Relaxed structures: Co2NiSi6

Films of Co2NiSi6 with (11-20) faces were cut to different thicknesses. Each has the bulk's composition, and bare surfaces. Indices refer to the conventional cell of the ordered crystal (P-3m1). On the cubic axes of the simpler crystal in which Co and Ni aren't told apart, (11-20) is of the type {110}. The in-plane lattice was held at the bulk's, and all atoms relaxed.

The (11-20) surface of Co2NiSi6 (P-3m1), 3.8 Å film, relaxed in PBEsol (VASP):
18
Lattice="9.1911 0 0 0 6.5357 0 0 0 14.8869" pbc="T T F"
Co 6.14 1.103 6.44
Ni 0 3.268 6.398
Co 3.051 5.433 6.44
Si 8.452 1.026 6.572
Si 3.822 1.108 6.58
Si 2.361 3.225 6.579
Si 6.83 3.311 6.579
Si 5.369 5.428 6.58
Si 0.739 5.509 6.572
Si 6.83 0.043 8.308
Si 0.739 2.242 8.315
Si 5.369 2.16 8.307
Si 8.452 4.294 8.315
Si 3.822 4.376 8.307
Si 2.361 6.493 8.308
Co 3.051 2.165 8.447
Co 6.14 4.371 8.447
Ni 0 0 8.489

The (11-20) surface of Co2NiSi6 (P-3m1), 5.7 Å film, relaxed in PBEsol (VASP):
27
Lattice="9.1911 0 0 0 6.5357 0 0 0 16.7739" pbc="T T F"
Si 8.436 1.042 6.468
Co 6.13 1.093 6.517
Ni 0 3.268 6.514
Si 2.338 3.276 6.53
Si 6.853 3.26 6.53
Co 3.061 5.443 6.517
Si 0.755 5.493 6.468
Si 3.84 1.089 6.552
Si 5.351 5.447 6.552
Ni 0 0 8.387
Si 6.861 0.033 8.387
Si 0.757 2.167 8.387
Co 3.034 2.181 8.387
Si 5.357 2.171 8.387
Si 3.834 4.364 8.387
Co 6.157 4.355 8.387
Si 8.434 4.369 8.387
Si 2.33 6.503 8.387
Si 3.84 1.089 10.222
Si 2.338 3.276 10.243
Si 6.853 3.26 10.243
Si 5.351 5.447 10.222
Si 8.436 1.042 10.305
Co 6.13 1.093 10.256
Ni 0 3.268 10.26
Co 3.061 5.443 10.256
Si 0.755 5.493 10.305

The (11-20) surface of Co2NiSi6 (P-3m1), 7.5 Å film, relaxed in PBEsol (VASP):
36
Lattice="9.1911 0 0 0 6.5357 0 0 0 18.6608" pbc="T T F"
Ni 0 3.268 6.432
Si 8.459 1.006 6.49
Si 3.823 1.117 6.522
Co 6.134 1.099 6.48
Si 2.377 3.223 6.502
Si 6.814 3.313 6.502
Co 3.057 5.437 6.48
Si 5.368 5.419 6.522
Si 0.733 5.529 6.49
Si 6.841 0.026 8.337
Si 0.777 2.177 8.297
Si 8.414 4.359 8.297
Si 2.35 6.51 8.337
Co 3.046 2.169 8.44
Si 5.361 2.18 8.352
Si 3.83 4.356 8.352
Co 6.146 4.366 8.44
Ni 0 0 8.498
Co 6.146 1.099 10.221
Ni 0 3.268 10.163
Co 3.046 5.437 10.221
Si 3.83 1.088 10.309
Si 2.35 3.242 10.324
Si 6.841 3.293 10.324
Si 5.361 5.448 10.309
Si 8.414 1.091 10.364
Si 0.777 5.445 10.364
Si 5.368 2.151 12.138
Si 3.823 4.385 12.138
Ni 0 0 12.229
Si 6.814 0.045 12.159
Co 3.057 2.169 12.181
Si 0.733 2.261 12.171
Si 8.459 4.274 12.171
Co 6.134 4.367 12.181
Si 2.377 6.491 12.159
